Magnetic moments of Na3Ni3MnO8 (R-3m)

The starting structure is that of Li3Co3MnO8 (R-3m), with Co replaced by Ni, and Li replaced by Na.

VASP relaxed the atoms and the lattice in PBE+U, with PBE PAW potentials (O, Na_pv, Mn_pv, Ni_pv), a 520 eV cutoff, Gaussian smearing of 0.05 eV, U = 3.9 eV on Mn d, U = 6.2 eV on Ni d and 5×5×5 k-points along the computed cell's own vectors. r2SCAN was run once at that geometry, with no U, from the same starting spins. The spins are collinear and spin–orbit coupling is left out, so no moment has an orbital part. An atom's moment is the part within a sphere round it, so the atoms' moments needn't add up to the cell's. In a test, such moments on V to Ni lay typically 0.2 to 0.4 μB from measured ordered moments. In a test, a search of spin orders like the one below ended with antiparallel spins for three in four known antiferromagnets, and with parallel ones for seven in eight ferromagnets.

Computing times, on virtual CPUs of a shared server
Method | k-points | Work | Runs | Total CPU time
PBE+U (VASP) | 5×5×5 | 1 cell of 15 atoms, relaxed | 10 | 4.4 h
r2SCAN (VASP) | 5×5×5 | 1 cell of 15 atoms, fixed geometry | 1 | 28 min
A total includes any relaxation, mostly from another method's geometry, and further runs for band edges, spin states, other properties or references, whose cells and meshes can differ.

A machine-learned potential finds that the relaxed structure, once disturbed, distorts and gains about 12 meV per atom or more. In a metal, r2SCAN tends to overstate moments. The PBE+U formation energy is against the pure elements, each relaxed by the same method but with no U on Mn or Ni. It includes the fitted corrections of Wang et al. (2021) that the Materials Project uses: −0.687 eV for each O, −1.668 eV for each Mn and −2.541 eV for each Ni. In a test on known compounds, such values lay typically 0.05 eV per atom from measured enthalpies, and over 0.18 in one case of ten. It doesn't show whether the crystal is stable against other compounds.

The crystal is trigonal, R-3m (No. 166, hexagonal axes), with a = 5.915 Å, c = 16.372 Å. These and the sites are of the conventional cell, and the computed one has 15 atoms.

Element | Site | Position | Spin moment in PBE+U (μB) | Spin moment in r2SCAN (μB)
O | 18h | 0.1583, 0.3167, 0.0634 | −0.16 | −0.01
O | 6c | 0, 0, 0.2703 | −0.22 | −0.05
Na | 9d | 0, 1/2, 1/2 | 0.01 | 0.01
Mn | 3a | 0, 0, 0 | 3.12 | 2.89
Ni | 9e | 0, 1/2, 0 | 1.48 | 1.06

Property | Method and value
Net spin moment of the 15-atom cell | PBE+U gives 6.00 μB, r2SCAN gives 6.00 μB
Formation energy | PBE+U gives −1.474 eV/atom
Volume | PBE+U gives 11.02 Å³ per atom

In PBE+U the state given has parallel spins, and no gap or one of under 0.1 eV. Its spins started with sizes of 5 μB on Mn and 1 μB on Ni. The crystal was first relaxed from a start with parallel spins, and two other patterns of signs were then tried at that geometry. The first state is the one given. The nearest other had antiparallel spins that cancel, and lay 18 meV per atom of Mn or Ni above it. An order that wasn't tried may lie lower. The relaxation kept the symmetry of the atoms and their starting spins. Any distortions of under 0.02 Å were then averaged out.